Relaxed structures: MgTe

A uniaxial stress strained MgTe along [110]. Positive strain is tensile. The atoms and the rest of the lattice relaxed, so that the only stress is the imposed one.

MgTe (F-43m), relaxed in vdW-DF (SIESTA):
{"group": "F-43m", "cell": {"a": 6.58}, "sites": [["Mg", "4a", 0, 0, 0], ["Te", "4c", 0.25, 0.25, 0.25]]}

MgTe (F-43m), -1.2% uniaxial strain along [110], relaxed in r2SCAN (VASP):
{"group": "Imm2", "cell": {"a": 4.513, "b": 4.569, "c": 6.511}, "sites": [["Mg", "2a", 0, 0, 0.0011], ["Te", "2b", 0, 0.5, 0.2489]]}

MgTe (F-43m), -1.2% uniaxial strain along [110], relaxed in PBEsol (Quantum ESPRESSO):
{"group": "Imm2", "cell": {"a": 4.496, "b": 4.55, "c": 6.488}, "sites": [["Mg", "2a", 0, 0, 0.0011], ["Te", "2b", 0, 0.5, 0.2489]]}

MgTe (F-43m), -1.2% uniaxial strain along [110], relaxed in LDA (GPAW):
{"group": "Imm2", "cell": {"a": 4.445, "b": 4.499, "c": 6.415}, "sites": [["Mg", "2a", 0, 0, 0.0012], ["Te", "2b", 0, 0.5, 0.2488]]}

MgTe (F-43m), -1.2% uniaxial strain along [110], relaxed in vdW-DF (SIESTA):
{"group": "Imm2", "cell": {"a": 4.597, "b": 4.651, "c": 6.63}, "sites": [["Mg", "2a", 0, 0, 0.0009], ["Te", "2b", 0, 0.5, 0.2491]]}

MgTe (F-43m), +1.2% uniaxial strain along [110], relaxed in r2SCAN (VASP):
{"group": "Imm2", "cell": {"a": 4.569, "b": 4.623, "c": 6.408}, "sites": [["Mg", "2a", 0, 0, 0.9989], ["Te", "2b", 0, 0.5, 0.7511]]}

MgTe (F-43m), +1.2% uniaxial strain along [110], relaxed in PBEsol (Quantum ESPRESSO):
{"group": "Imm2", "cell": {"a": 4.551, "b": 4.605, "c": 6.38}, "sites": [["Mg", "2a", 0, 0, 0.9989], ["Te", "2b", 0, 0.5, 0.7511]]}

MgTe (F-43m), +1.2% uniaxial strain along [110], relaxed in LDA (GPAW):
{"group": "Imm2", "cell": {"a": 4.499, "b": 4.553, "c": 6.307}, "sites": [["Mg", "2a", 0, 0, 0.0012], ["Te", "2b", 0, 0.5, 0.2488]]}

MgTe (F-43m), +1.2% uniaxial strain along [110], relaxed in vdW-DF (SIESTA):
{"group": "Imm2", "cell": {"a": 4.656, "b": 4.709, "c": 6.524}, "sites": [["Mg", "2a", 0, 0, 0.9991], ["Te", "2b", 0, 0.5, 0.7509]]}

MgTe (F-43m), +2.4% uniaxial strain along [110], relaxed in r2SCAN (VASP):
{"group": "Imm2", "cell": {"a": 4.57, "b": 4.678, "c": 6.353}, "sites": [["Mg", "2a", 0, 0, 0.9978], ["Te", "2b", 0, 0.5, 0.7522]]}

MgTe (F-43m), +2.4% uniaxial strain along [110], relaxed in PBEsol (Quantum ESPRESSO):
{"group": "Imm2", "cell": {"a": 4.552, "b": 4.66, "c": 6.323}, "sites": [["Mg", "2a", 0, 0, 0.9977], ["Te", "2b", 0, 0.5, 0.7523]]}

MgTe (F-43m), +2.4% uniaxial strain along [110], relaxed in LDA (GPAW):
{"group": "Imm2", "cell": {"a": 4.5, "b": 4.607, "c": 6.25}, "sites": [["Mg", "2a", 0, 0, 0.9976], ["Te", "2b", 0, 0.5, 0.7524]]}

MgTe (F-43m), +2.4% uniaxial strain along [110], relaxed in vdW-DF (SIESTA):
{"group": "Imm2", "cell": {"a": 4.656, "b": 4.764, "c": 6.468}, "sites": [["Mg", "2a", 0, 0, 0.998], ["Te", "2b", 0, 0.5, 0.752]]}

MgTe (F-43m), +2.4% uniaxial strain along [110], other dimensions held, relaxed in r2SCAN (VASP):
{"group": "Imm2", "cell": {"a": 4.568, "b": 4.678, "c": 6.461}, "sites": [["Mg", "2a", 0, 0, 0.9979], ["Te", "2b", 0, 0.5, 0.7521]]}

MgTe (F-43m), +2.4% uniaxial strain along [110], other dimensions held, relaxed in PBEsol (Quantum ESPRESSO):
{"group": "Imm2", "cell": {"a": 4.55, "b": 4.66, "c": 6.435}, "sites": [["Mg", "2a", 0, 0, 0.9978], ["Te", "2b", 0, 0.5, 0.7522]]}

MgTe (F-43m), +2.4% uniaxial strain along [110], other dimensions held, relaxed in LDA (GPAW):
{"group": "Imm2", "cell": {"a": 4.499, "b": 4.607, "c": 6.363}, "sites": [["Mg", "2a", 0, 0, 0.9977], ["Te", "2b", 0, 0.5, 0.7523]]}

MgTe (F-43m), +2.4% uniaxial strain along [110], other dimensions held, relaxed in vdW-DF (SIESTA):
{"group": "Imm2", "cell": {"a": 4.653, "b": 4.764, "c": 6.58}, "sites": [["Mg", "2a", 0, 0, 0.9981], ["Te", "2b", 0, 0.5, 0.7519]]}
